Relaxed structures: Ti4GaC2Se

In Ti4GaC2Se, one Ti atom in 16 (site 2 of 2) was replaced by V, Zr or Nb. All runs used one cell of 32 atoms, in which the atoms and the lattice relaxed.

Ti4GaC2Se (P-6m2), relaxed in r2SCAN+SOC:
{"group": "P-6m2", "cell": {"a": 3.167, "c": 12.474}, "sites": [["C", "2i", "2/3", "1/3", 0.2616], ["Ga", "1a", 0, 0, 0], ["Se", "1d", "1/3", "2/3", 0.5], ["Ti", "2g", 0, 0, 0.3524], ["Ti", "2h", "1/3", "2/3", 0.1733]]}

V substituting for Ti (site 2 of 2) in Ti4GaC2Se (P-6m2), 1 in 16, relaxed in r2SCAN:
{"group": "P3m1", "cell": {"a": 6.322, "c": 12.406}, "sites": [["C", "1c", "2/3", "1/3", 0.2598], ["C", "1c", "2/3", "1/3", 0.7408], ["C", "3d", 0.1652, 0.3304, 0.2595], ["C", "3d", 0.1672, 0.3344, 0.7388], ["Ga", "1b", "1/3", "2/3", 0.9994], ["Ga", "3d", 0.3123, 0.1562, 0.0025], ["Se", "1a", 0, 0, 0.4999], ["Se", "3d", 0.0003, 0.5001, 0.4989], ["Ti", "1a", 0, 0, 0.8256], ["Ti", "1b", "1/3", "2/3", 0.3502], ["Ti", "1b", "1/3", "2/3", 0.6481], ["Ti", "3d", 0.0004, 0.5002, 0.8292], ["Ti", "3d", 0.3331, 0.1665, 0.3514], ["Ti", "3d", 0.3345, 0.1672, 0.6479], ["Ti", "3d", 0.5003, 0.0007, 0.1705], ["V", "1a", 0, 0, 0.1799]]}

V substituting for Ti (site 2 of 2) in Ti4GaC2Se (P-6m2), 1 in 16, relaxed in PBEsol:
{"group": "P3m1", "cell": {"a": 6.259, "c": 12.342}, "sites": [["C", "1c", "2/3", "1/3", 0.26], ["C", "1c", "2/3", "1/3", 0.7405], ["C", "3d", 0.1651, 0.3302, 0.2592], ["C", "3d", 0.1671, 0.3342, 0.7391], ["Ga", "1b", "1/3", "2/3", 0.9994], ["Ga", "3d", 0.3164, 0.1582, 0.0024], ["Se", "1a", 0, 0, 0.4999], ["Se", "3d", 0.0004, 0.5002, 0.499], ["Ti", "1a", 0, 0, 0.826], ["Ti", "1b", "1/3", "2/3", 0.3507], ["Ti", "1b", "1/3", "2/3", 0.6477], ["Ti", "3d", 0.0002, 0.5001, 0.8289], ["Ti", "3d", 0.3331, 0.1665, 0.3519], ["Ti", "3d", 0.3343, 0.1671, 0.6474], ["Ti", "3d", 0.5004, 0.0007, 0.1709], ["V", "1a", 0, 0, 0.1795]]}

V substituting for Ti (site 2 of 2) in Ti4GaC2Se (P-6m2), 1 in 16, relaxed in HSE06:
{"group": "P3m1", "cell": {"a": 6.275, "c": 12.394}, "sites": [["C", "1c", "2/3", "1/3", 0.261], ["C", "1c", "2/3", "1/3", 0.7396], ["C", "3d", 0.1649, 0.3298, 0.26], ["C", "3d", 0.1671, 0.3341, 0.7382], ["Ga", "1b", "1/3", "2/3", 0.9993], ["Ga", "3d", 0.3178, 0.1589, 0.0026], ["Se", "1a", 0, 0, 0.5001], ["Se", "3d", 0.0003, 0.5002, 0.4988], ["Ti", "1a", 0, 0, 0.8248], ["Ti", "1b", "1/3", "2/3", 0.3508], ["Ti", "1b", "1/3", "2/3", 0.6475], ["Ti", "3d", 0.0002, 0.5001, 0.8275], ["Ti", "3d", 0.3326, 0.1663, 0.352], ["Ti", "3d", 0.3343, 0.1671, 0.6473], ["Ti", "3d", 0.5003, 0.0007, 0.1723], ["V", "1a", 0, 0, 0.181]]}

Zr substituting for Ti (site 2 of 2) in Ti4GaC2Se (P-6m2), 1 in 16, relaxed in r2SCAN:
{"group": "P3m1", "cell": {"a": 6.373, "c": 12.509}, "sites": [["C", "1c", "2/3", "1/3", 0.2643], ["C", "1c", "2/3", "1/3", 0.7359], ["C", "3d", 0.1661, 0.3321, 0.7385], ["C", "3d", 0.1692, 0.3384, 0.2645], ["Ga", "1b", "1/3", "2/3", 0.0009], ["Ga", "3d", 0.3675, 0.1837, 0.9967], ["Se", "1a", 0, 0, 0.5004], ["Se", "3d", 0.5002, 0.0005, 0.501], ["Ti", "1a", 0, 0, 0.8286], ["Ti", "1b", "1/3", "2/3", 0.3549], ["Ti", "1b", "1/3", "2/3", 0.6471], ["Ti", "3d", 0.0002, 0.5001, 0.8242], ["Ti", "3d", 0.3319, 0.166, 0.6476], ["Ti", "3d", 0.3335, 0.1667, 0.3537], ["Ti", "3d", 0.5001, 0.0003, 0.1758], ["Zr", "1a", 0, 0, 0.1617]]}

Zr substituting for Ti (site 2 of 2) in Ti4GaC2Se (P-6m2), 1 in 16, relaxed in PBEsol:
{"group": "P3m1", "cell": {"a": 6.309, "c": 12.448}, "sites": [["C", "1c", "2/3", "1/3", 0.2638], ["C", "1c", "2/3", "1/3", 0.7363], ["C", "3d", 0.1661, 0.3322, 0.7384], ["C", "3d", 0.1693, 0.3385, 0.2646], ["Ga", "1b", "1/3", "2/3", 0.0008], ["Ga", "3d", 0.363, 0.1815, 0.9965], ["Se", "1a", 0, 0, 0.5004], ["Se", "3d", 0.5003, 0.0005, 0.501], ["Ti", "1a", 0, 0, 0.8278], ["Ti", "1b", "1/3", "2/3", 0.3555], ["Ti", "1b", "1/3", "2/3", 0.6467], ["Ti", "3d", 0.0002, 0.5001, 0.824], ["Ti", "3d", 0.3322, 0.1661, 0.6471], ["Ti", "3d", 0.3338, 0.1669, 0.3542], ["Ti", "3d", 0.5, 0.0001, 0.176], ["Zr", "1a", 0, 0, 0.1628]]}

Zr substituting for Ti (site 2 of 2) in Ti4GaC2Se (P-6m2), 1 in 16, relaxed in HSE06:
{"group": "P3m1", "cell": {"a": 6.326, "c": 12.508}, "sites": [["C", "1c", "2/3", "1/3", 0.2646], ["C", "1c", "2/3", "1/3", 0.7355], ["C", "3d", 0.1661, 0.3323, 0.7376], ["C", "3d", 0.1696, 0.3393, 0.2656], ["Ga", "1b", "1/3", "2/3", 0.0008], ["Ga", "3d", 0.3618, 0.1809, 0.9964], ["Se", "1a", 0, 0, 0.5003], ["Se", "3d", 0.5003, 0.0006, 0.501], ["Ti", "1a", 0, 0, 0.8263], ["Ti", "1b", "1/3", "2/3", 0.3557], ["Ti", "1b", "1/3", "2/3", 0.6465], ["Ti", "3d", 0.0001, 0.5001, 0.1773], ["Ti", "3d", 0.0002, 0.5001, 0.8228], ["Ti", "3d", 0.3322, 0.1661, 0.6469], ["Ti", "3d", 0.3338, 0.1669, 0.3543], ["Zr", "1a", 0, 0, 0.1645]]}

Nb substituting for Ti (site 2 of 2) in Ti4GaC2Se (P-6m2), 1 in 16, relaxed in r2SCAN:
{"group": "P3m1", "cell": {"a": 6.347, "c": 12.463}, "sites": [["C", "1c", "2/3", "1/3", 0.2625], ["C", "1c", "2/3", "1/3", 0.7381], ["C", "3d", 0.1664, 0.3329, 0.7387], ["C", "3d", 0.1679, 0.3359, 0.2624], ["Ga", "1b", "1/3", "2/3", 0.9993], ["Ga", "3d", 0.3428, 0.1714, 0.9991], ["Nb", "1a", 0, 0, 0.1707], ["Se", "1a", 0, 0, 0.5], ["Se", "3d", 0.5, 0, 0.5], ["Ti", "1a", 0, 0, 0.8282], ["Ti", "1b", "1/3", "2/3", 0.3527], ["Ti", "1b", "1/3", "2/3", 0.6477], ["Ti", "3d", 0.0001, 0.5, 0.173], ["Ti", "3d", 0.3329, 0.1664, 0.6479], ["Ti", "3d", 0.3341, 0.1671, 0.353], ["Ti", "3d", 0.5, 0.0001, 0.8264]]}

Nb substituting for Ti (site 2 of 2) in Ti4GaC2Se (P-6m2), 1 in 16, relaxed in PBEsol:
{"group": "P3m1", "cell": {"a": 6.285, "c": 12.398}, "sites": [["C", "1c", "2/3", "1/3", 0.2622], ["C", "1c", "2/3", "1/3", 0.7383], ["C", "3d", 0.1665, 0.3329, 0.7388], ["C", "3d", 0.1679, 0.3359, 0.2623], ["Ga", "1b", "1/3", "2/3", 0.9994], ["Ga", "3d", 0.3409, 0.1704, 0.999], ["Nb", "1a", 0, 0, 0.1709], ["Se", "1a", 0, 0, 0.5], ["Se", "3d", 0.5, 0, 0.5], ["Ti", "1a", 0, 0, 0.8278], ["Ti", "1b", "1/3", "2/3", 0.3533], ["Ti", "1b", "1/3", "2/3", 0.6473], ["Ti", "3d", 0, 0.5, 0.1731], ["Ti", "3d", 0.3329, 0.1665, 0.6474], ["Ti", "3d", 0.3343, 0.1671, 0.3534], ["Ti", "3d", 0.5, 0.0001, 0.8262]]}

Nb substituting for Ti (site 2 of 2) in Ti4GaC2Se (P-6m2), 1 in 16, relaxed in r2SCAN+SOC:
{"group": "P3m1", "cell": {"a": 6.347, "c": 12.462}, "sites": [["C", "1c", "2/3", "1/3", 0.2625], ["C", "1c", "2/3", "1/3", 0.7381], ["C", "3d", 0.1664, 0.3329, 0.7387], ["C", "3d", 0.168, 0.3359, 0.2623], ["Ga", "1b", "1/3", "2/3", 0.9993], ["Ga", "3d", 0.3427, 0.1714, 0.9991], ["Nb", "1a", 0, 0, 0.1707], ["Se", "1a", 0, 0, 0.5], ["Se", "3d", 0.5, 0, 0.5], ["Ti", "1a", 0, 0, 0.8282], ["Ti", "1b", "1/3", "2/3", 0.3527], ["Ti", "1b", "1/3", "2/3", 0.6477], ["Ti", "3d", 0.0001, 0.5, 0.173], ["Ti", "3d", 0.3329, 0.1664, 0.6479], ["Ti", "3d", 0.3341, 0.1671, 0.3529], ["Ti", "3d", 0.5, 0.0001, 0.8264]]}

Nb substituting for Ti (site 2 of 2) in Ti4GaC2Se (P-6m2), 1 in 16, relaxed in HSE06:
{"group": "P3m1", "cell": {"a": 6.303, "c": 12.449}, "sites": [["C", "1c", "2/3", "1/3", 0.2631], ["C", "1c", "2/3", "1/3", 0.7375], ["C", "3d", 0.1665, 0.3329, 0.7379], ["C", "3d", 0.1683, 0.3365, 0.2632], ["Ga", "1b", "1/3", "2/3", 0.9992], ["Ga", "3d", 0.3413, 0.1707, 0.9992], ["Nb", "1a", 0, 0, 0.1723], ["Se", "1a", 0, 0, 0.5], ["Se", "3d", 0.5001, 0.0001, 0.4999], ["Ti", "1a", 0, 0, 0.8264], ["Ti", "1b", "1/3", "2/3", 0.3534], ["Ti", "1b", "1/3", "2/3", 0.6471], ["Ti", "3d", 0.0003, 0.5002, 0.1744], ["Ti", "3d", 0.333, 0.1665, 0.6472], ["Ti", "3d", 0.3338, 0.1669, 0.3534], ["Ti", "3d", 0.5, 0.0001, 0.8249]]}
